Hf3Sn3N8 (R3)

Hf3Sn3N8 was built from Hf3Ge3N8 (R3; itself made from Ge3N4 by substitution) by replacing Ge by Sn.

The geometry is from PBEsol (VASP, 520 eV cutoff) under symmetry constraints. Single-point runs followed with the hybrid PBE0@PBE (GPAW) and GLLB-SC (GPAW). Values from the machine-learned potential PET-OMat-S follow a separate relaxation.

Computing times, on virtual CPUs of a shared Intel Xeon server
Method | k-points | One run
PBEsol (VASP) | 5×5×5 | not given
GLLB-SC (GPAW) | 5×5×5 | 3.8 min on 4 CPUs
PBE0@PBE (GPAW) | 3×3×3 | 3.5 min on 6 CPUs
PET-OMat-S | n/a | under 1 s on 1 CPU
One run is the wall time to compute the 14-atom cell from scratch, at fixed geometry with those k-points, plus any analysis of its bands, orbitals and charges, which differs between methods.

Property | Method and value
Band gap (eV) | PBEsol gives 1.11, PBE0@PBE gives 2.92, GLLB-SC gives 2.57
Formation energy (eV/atom) | PBEsol gives −0.674, PET-OMat-S gives −0.623
Volume per atom (Å³) | PBEsol gives 15.13, PET-OMat-S gives 15.64
Bulk modulus (GPa) | PBEsol gives 112, PET-OMat-S gives 126
Harmonic-mean electron mass (m_e) | PBEsol gives 0.265
Shear modulus (GPa) | PBEsol gives 28, PET-OMat-S gives 37

In PBEsol the gap is indirect; the valence edge is mainly N p; the conduction edge is mainly N s and Sn s.

At 0 K, PBEsol finds no imaginary vibration at the zone centre.

data_Hf3Sn3N8
_symmetry_space_group_name_H-M 'R3'
_symmetry_Int_Tables_number 146
_cell_length_a 10.599
_cell_length_b 10.599
_cell_length_c 6.53
_cell_angle_alpha 90
_cell_angle_beta 90
_cell_angle_gamma 120
loop_
_atom_site_label
_atom_site_fract_x
_atom_site_fract_y
_atom_site_fract_z
N1 0.3201 0.1815 0.1795
N2 0 0 0.9595
N3 0.4889 0.0168 0.0136
N4 0 0 0.4662
Sn1 0.2088 0.0407 0.4128
Hf1 0.6241 0.1254 0.2522

Hf has 4 N at 2.03 to 2.05 Å; Sn has 4 N at 2.04 to 2.06 Å.